Relaxed structures: ZnSiS3

Films of ZnSiS3 with (010) faces were cut to different thicknesses. Each has the bulk's composition, and bare surfaces. Indices refer to the conventional cell of the ordered crystal (Cc). The in-plane lattice was held at the bulk's, and all atoms relaxed.

The (010) surface of ZnSiS3 (Cc), 5.6 Å film, relaxed in PBEsol (Quantum ESPRESSO):
10
Lattice="6.0532 0.001 0 -1.3757 6.0331 0 0 0 16.9344" pbc="T T F"
S 2.048 1.034 6.471
S 4.313 3.861 6.462
Si 2.6 2.916 6.999
S 1.421 3.895 8.421
Zn 2.934 0.182 8.45
S 5.135 0.879 8.514
Zn 5.272 3.199 8.484
Si -1.114 5.932 9.936
S 1.974 0.844 10.472
S 4.387 4.051 10.464

The (010) surface of ZnSiS3 (Cc), 11.1 Å film, relaxed in PBEsol (Quantum ESPRESSO):
20
Lattice="6.0532 0.001 0 -1.3757 6.0331 0 0 0 22.4937" pbc="T T F"
S 4.353 3.828 6.411
S 2.064 1.021 6.517
Si 2.649 2.909 7.003
Zn 3.069 0.151 8.4
S 1.452 3.888 8.41
S 5.248 0.865 8.527
Zn 5.277 3.225 8.467
Si 4.583 6.022 10.329
S 1.926 0.901 10.424
S 4.402 3.986 10.421
S 4.952 0.902 12.07
S 1.376 3.986 12.073
Si 1.556 6.022 12.165
S 2.221 0.865 13.967
Zn 2.251 3.225 14.027
Zn 0.042 0.15 14.094
S 4.479 3.889 14.084
Si -0.378 2.909 15.491
S 5.091 1.021 15.977
S 1.327 3.827 16.083

The (010) surface of ZnSiS3 (Cc), 16.7 Å film, relaxed in PBEsol (Quantum ESPRESSO):
30
Lattice="6.0532 0.001 0 -1.3757 6.0331 0 0 0 28.053" pbc="T T F"
S 4.366 3.822 6.406
S 2.075 1.017 6.507
Si 2.66 2.904 6.996
Zn 3.083 0.146 8.387
S 1.463 3.884 8.402
S 5.263 0.857 8.514
Zn 5.29 3.215 8.462
Si 4.594 6.015 10.319
S 1.939 0.89 10.415
S 4.412 3.979 10.414
S 4.967 0.904 12.054
S 1.373 3.988 12.089
Si 1.575 6.026 12.161
S 2.228 0.858 13.963
Zn 2.36 3.195 13.961
Zn 0.021 0.178 14.092
S 4.567 3.875 14.09
Si 5.29 3.01 15.892
S 5.088 0.972 15.964
S 1.252 3.92 15.999
S 2.074 0.962 17.638
S 4.278 3.908 17.638
Si 2.256 2.998 17.734
S 1.549 3.873 19.539
Zn 2.952 0.198 19.591
S 5.178 0.868 19.651
Zn -0.631 3.163 19.666
Si -1.054 5.92 21.057
S 4.414 4.034 21.546
S 2.027 0.805 21.647

The (010) surface of ZnSiS3 (Cc), 22.2 Å film, relaxed in PBEsol (Quantum ESPRESSO):
40
Lattice="6.0532 0.001 0 -1.3757 6.0331 0 0 0 33.6122" pbc="T T F"
S 4.372 3.818 6.402
S 2.082 1.012 6.504
Si 2.667 2.899 6.992
Zn 3.088 0.142 8.386
S 1.469 3.879 8.398
S 5.268 0.853 8.508
Zn 5.296 3.212 8.458
Si 4.6 6.012 10.312
S 1.944 0.888 10.41
S 4.419 3.976 10.41
S 4.972 0.903 12.046
S 1.381 3.986 12.08
Si 1.581 6.023 12.155
S 2.233 0.856 13.957
Zn 2.368 3.192 13.952
Zn 0.025 0.176 14.08
S 4.576 3.873 14.077
Si 5.296 3.008 15.881
S 5.096 0.971 15.956
S 1.261 3.915 15.991
S 4.288 3.915 17.622
S 2.069 0.97 17.657
Si 2.269 3.008 17.731
Zn 3.051 0.176 19.532
S 1.549 3.872 19.535
S 5.26 0.856 19.655
Zn -0.659 3.192 19.66
S 4.408 3.986 21.532
Si 4.607 6.023 21.457
S 1.945 0.902 21.566
S 4.971 0.889 23.202
S 1.393 3.976 23.202
Si 1.573 6.011 23.3
S 2.242 0.852 25.105
Zn 0.062 0.141 25.226
Zn 2.269 3.211 25.155
S 4.496 3.88 25.214
Si -0.36 2.899 26.62
S 5.108 1.012 27.108
S 1.345 3.817 27.21
